Computed properties of Al7P6Sb (R3m)

Al7P6Sb was modelled from In7P6Sb (R3m; itself made from InP by substitution) by replacing In by Al.

The geometry is from r2SCAN (VASP, 450 eV cutoff) under symmetry constraints. Values from PBEsol (VASP) and the machine-learned potential PET-OMat-S follow a separate relaxation.

Computing times, on virtual CPUs of a shared AMD EPYC server
Method | k-points | One run
r2SCAN (VASP) | 10×10×10 | 4 min on 6 CPUs
PBEsol (VASP) | 10×10×10 | 3.7 min on 4 CPUs
mBEEF (VASP) | 10×10×10 | 5 min on 4 CPUs
PET-OMat-S | n/a | under 1 s on 1 CPU
One run is the wall time to compute the 14-atom cell from scratch, at fixed geometry with those k-points, plus any analysis of its bands, orbitals and charges, which differs between methods.

Spin-orbit coupling is left out of the properties listed below, though the crystal holds Sb. The formation energy's elemental references include orthorhombic P. The density of states is a broadened average over interpolated bands, and can be 20% or more from the value at the Fermi level itself.

Property | Method and value
Band gap (eV) | r2SCAN gives 0.10, PBEsol gives 0.00
Formation energy (eV/atom) | r2SCAN gives −0.632, PBEsol gives −0.469, PET-OMat-S gives −0.523
Volume per atom (Å³) | r2SCAN gives 21.62, PBEsol gives 21.55, PET-OMat-S gives 21.98
Bulk modulus (GPa) | PET-OMat-S gives 75
Density of states within 0.4 eV of E_F (states/eV per atom) | PBEsol gives 0.06

At 0 K, PET-OMat-S finds no imaginary vibration in a supercell of 56 atoms.

The crystal is trigonal (R3m). Its primitive cell in fractional coordinates:
a, b, c = 3.935, 3.935, 22.69 Å; α, β, γ = 94.97°, 94.97°, 60°
P 0.9649 0.9649 0.8948
P 0.252 0.252 0.756
P 0.5391 0.5391 0.6172
P 0.1036 0.1036 0.3109
P 0.3908 0.3908 0.1724
P 0.6779 0.6779 0.0336
Al 0.9999 0.9999 0.9998
Al 0.287 0.287 0.8611
Al 0.5741 0.5741 0.7224
Al 0.8613 0.8613 0.5838
Al 0.1385 0.1385 0.4155
Al 0.4258 0.4258 0.2774
Al 0.7129 0.7129 0.1386
Sb 0.8221 0.8221 0.4664